Relaxed structures: Ga2Al2AsSb3

In Ga2Al2AsSb3, a fraction x of the Al atoms was replaced by In. Every composition used one cell of 24 atoms with 6 of these sites, and the atoms and the lattice relaxed.

Ga6Al5InAs3Sb9 (Cm), relaxed in PBEsol:
{"group": "Cm", "cell": {"a": 7.407, "b": 12.828, "c": 14.192, "beta": 100.02}, "sites": [["Al", "2a", 0.2488, 0, 0.7466], ["Al", "4b", 0.2489, 0.3344, 0.7465], ["Al", "4b", 0.254, 0.1669, 0.2619], ["As", "2a", 0.4227, 0, 0.3145], ["As", "4b", 0.4461, 0.3257, 0.3151], ["Ga", "2a", 0.0046, 0, 0.0025], ["Ga", "2a", 0.4938, 0, 0.4904], ["Ga", "4b", 0.4985, 0.3319, 0.4912], ["Ga", "4b", 0.4986, 0.1685, 0.0012], ["In", "2a", 0.253, 0.5, 0.2592], ["Sb", "2a", 0.1837, 0, 0.5561], ["Sb", "2a", 0.1862, 0.5, 0.0594], ["Sb", "2a", 0.4395, 0.5, 0.8137], ["Sb", "4b", 0.1861, 0.3347, 0.556], ["Sb", "4b", 0.1901, 0.1669, 0.0697], ["Sb", "4b", 0.4366, 0.1674, 0.8121]]}

Ga6Al2In4As3Sb9 (Cm), relaxed in PBEsol:
{"group": "Cm", "cell": {"a": 7.517, "b": 13.025, "c": 14.435, "beta": 100.01}, "sites": [["Al", "2a", 0.4124, 0.5, 0.7376], ["Al", "2a", 0.4181, 0, 0.2544], ["As", "2a", 0.2143, 0, 0.6839], ["As", "4b", 0.2345, 0.3414, 0.6835], ["Ga", "2a", 0.1669, 0.5, 0.9965], ["Ga", "2a", 0.1696, 0, 0.5108], ["Ga", "4b", 0.1647, 0.1639, 0.996], ["Ga", "4b", 0.1709, 0.336, 0.5107], ["In", "4b", 0.4132, 0.1673, 0.7401], ["In", "4b", 0.418, 0.3323, 0.2549], ["Sb", "2a", 0.2156, 0.5, 0.1826], ["Sb", "2a", 0.4747, 0.5, 0.9281], ["Sb", "2a", 0.4795, 0, 0.4437], ["Sb", "4b", 0.233, 0.1592, 0.1815], ["Sb", "4b", 0.4801, 0.1675, 0.938], ["Sb", "4b", 0.4851, 0.3321, 0.4515]]}

Ga6AlIn5As3Sb9 (Cm), relaxed in PBEsol:
{"group": "Cm", "cell": {"a": 7.563, "b": 13.101, "c": 14.508, "beta": 100.01}, "sites": [["Al", "2a", 0.0848, 0, 0.2543], ["As", "2a", 0.395, 0.5, 0.6809], ["As", "4b", 0.3926, 0.166, 0.6798], ["Ga", "2a", 0.3304, 0, 0.9977], ["Ga", "2a", 0.3387, 0.5, 0.509], ["Ga", "4b", 0.3339, 0.3344, 0.9984], ["Ga", "4b", 0.335, 0.1656, 0.5081], ["In", "2a", 0.0801, 0.5, 0.7398], ["In", "4b", 0.0799, 0.1675, 0.7398], ["In", "4b", 0.0849, 0.3335, 0.2547], ["Sb", "2a", 0.1448, 0.5, 0.9378], ["Sb", "2a", 0.1474, 0, 0.4426], ["Sb", "2a", 0.3808, 0, 0.1828], ["Sb", "4b", 0.1465, 0.1677, 0.9378], ["Sb", "4b", 0.1503, 0.3335, 0.4506], ["Sb", "4b", 0.4012, 0.3399, 0.1833]]}

Ga2In2AsSb3 (Cm), relaxed in r2SCAN:
{"group": "Cm", "cell": {"a": 7.632, "b": 4.406, "c": 14.658, "beta": 100.0}, "sites": [["As", "2a", 0.4397, 0, 0.3191], ["Ga", "2a", 0.0013, 0, 0.0038], ["Ga", "2a", 0.4964, 0, 0.4894], ["In", "2a", 0.2482, 0, 0.7447], ["In", "2a", 0.2534, 0.5, 0.2603], ["Sb", "2a", 0.183, 0, 0.5491], ["Sb", "2a", 0.1878, 0.5, 0.0633], ["Sb", "2a", 0.4401, 0.5, 0.8203]]}

Ga2In2AsSb3 (Cm), relaxed in PBEsol:
{"group": "Cm", "cell": {"a": 7.6, "b": 4.389, "c": 14.593, "beta": 100.01}, "sites": [["As", "2a", 0.4397, 0, 0.3189], ["Ga", "2a", 0.0013, 0, 0.004], ["Ga", "2a", 0.4965, 0, 0.4897], ["In", "2a", 0.2482, 0, 0.7446], ["In", "2a", 0.2534, 0.5, 0.2602], ["Sb", "2a", 0.183, 0, 0.5491], ["Sb", "2a", 0.1878, 0.5, 0.0633], ["Sb", "2a", 0.4401, 0.5, 0.8203]]}
